Relaxed structures: NaReO4

One point defect at a time was put into NaReO4: Na vacancy; Re vacancy; H interstitial. The perfect cell has 24 atoms. Its lattice was held, and the atoms relaxed.

A neutral H interstitial in NaReO4 (C2/c), 24-atom cell, spin-polarized, relaxed in r2SCAN (VASP):
25
Lattice="-2.6677 2.6677 5.7897 2.6677 -2.6677 5.7897 5.3354 5.3354 0" pbc="T T T"
Na 2.602 2.6 0.037
O 4.064 4.505 0.975
O 1.23 0.625 1.053
Re 0.021 2.599 2.966
O 4.667 3.833 3.891
O 0.868 1.495 4.039
O 1.986 -1.528 4.844
O 3.506 1.263 4.798
O 2.017 4.074 4.907
O 3.423 6.628 4.865
H 2.562 4.822 5.23
Re 2.598 2.425 5.741
Re 2.682 7.89 5.833
Na 5.361 5.169 5.851
O 3.822 3.323 6.684
O 1.358 1.793 6.804
O 3.891 0.662 7.73
O 3.866 5.954 7.662
O 1.459 -0.89 7.826
O 1.361 4.527 7.768
Na 5.238 2.625 8.495
Na 0.052 2.569 8.689
Re 2.662 5.224 8.697
O 1.942 1.181 9.708
O 3.455 3.994 9.651

A neutral H interstitial in NaReO4 (C2/c), 24-atom cell, spin-polarized, relaxed in PBEsol (VASP) (doubtful: it relaxed to a cell whose proportions differ from the given one's by over 8%):
25
Lattice="-2.6912 2.6912 5.774 2.6912 -2.6912 5.774 5.3824 5.3824 0" pbc="T T T"
Na 2.618 2.631 0.025
O 4.104 4.546 1
O 1.249 0.601 1.066
Re 0.034 2.656 2.968
O 4.727 3.859 3.896
O 0.924 1.625 4.104
O 2.016 -1.568 4.833
O 3.519 1.288 4.753
O 2.04 4.107 4.866
O 3.434 6.66 4.859
H 2.606 4.857 5.2
Re 2.582 2.444 5.686
Na 5.41 5.209 5.849
Re 2.709 7.94 5.832
O 3.799 3.33 6.649
O 1.389 1.786 6.796
O 3.891 5.983 7.625
O 3.922 0.674 7.684
O 1.37 4.576 7.737
O 1.51 -0.917 7.831
Na 5.263 2.666 8.46
Na 0.071 2.58 8.664
Re 2.679 5.266 8.671
O 3.47 4.025 9.627
O 1.944 1.222 9.671
